Hf2NS (P63/mmc)

This crystal was modelled from Hf2CS (P63/mmc) by replacing C by N.

Method
Structure relaxed by r2SCAN in our DFT code. Relaxed separately: PBEsol (our DFT code) and the machine-learned potential SevenNet-0.

Computing times, on virtual CPUs of a shared AMD EPYC server
Method | k-points | One run
r2SCAN (our DFT code) | 13×13×3 | 45 s on 1 CPU
PBEsol (our DFT code) | 13×13×3 | 21 s on 1 CPU
revTPSS (VASP) | 13×13×3 | not given
HSE06 (our DFT code) | 11×11×3 | 47 s on 8 CPUs
HISS (our DFT code) | 11×11×3 | 38 s on 8 CPUs
SevenNet-0 | n/a | under 1 s on 1 CPU
One run is the wall time to compute the 8-atom cell from scratch, at fixed geometry with those k-points, plus any analysis of its bands, orbitals and charges, which differs between methods.

The formation energy's elemental references include the S8 molecule. The resistivity is only the part that phonons cause in a perfect, ordered crystal, by the Boltzmann equation with harmonic phonons and no thermal expansion. In tests, half of 74 compounds measured 1.1 to 2 times r2SCAN's value, or 1.2 to 2.1 times PBEsol's, in part from their defects. A quarter measured more, carbides often several times as much, and a few about a third less than was computed. Spin-orbit coupling is left out, and can matter with Hf: in tests with Ta, W, Re, Ir and Pt, leaving it out put the resistivity 4 to 36% low. The mean over directions is the inverse of the mean conductivity, and is near a polycrystal's value.

Structure
The crystal is hexagonal (P63/mmc). Its primitive cell in extended XYZ format, in Å:
8
Lattice="3.3464 0 0 -1.6732 2.8981 0 0 0 11.845" pbc="T T T"
N 0 0 0
N 0 0 5.923
S 0 1.932 2.961
S 1.673 0.966 8.884
Hf 0 1.932 7.081
Hf 1.673 0.966 4.764
Hf 1.673 0.966 1.158
Hf 0 1.932 10.687

Properties
Property | Method and value
Formation energy (eV/atom) | r2SCAN gives −1.657, PBEsol gives −1.663, SevenNet-0 gives −1.608
Volume per atom (Å³) | r2SCAN gives 14.36, PBEsol gives 14.01, SevenNet-0 gives 14.61
Resistivity from phonons at 300 K (mean over directions), in μΩ cm | r2SCAN gives 34.8, PBEsol gives 24.4
Bulk modulus (GPa) | PBEsol gives 199, SevenNet-0 gives 162

It has no band gap in r2SCAN, and the states at the Fermi level are mainly Hf d. It has none in HSE06 or HISS either.

Stability
At 0 K, r2SCAN finds no imaginary vibration in a supercell of 256 atoms.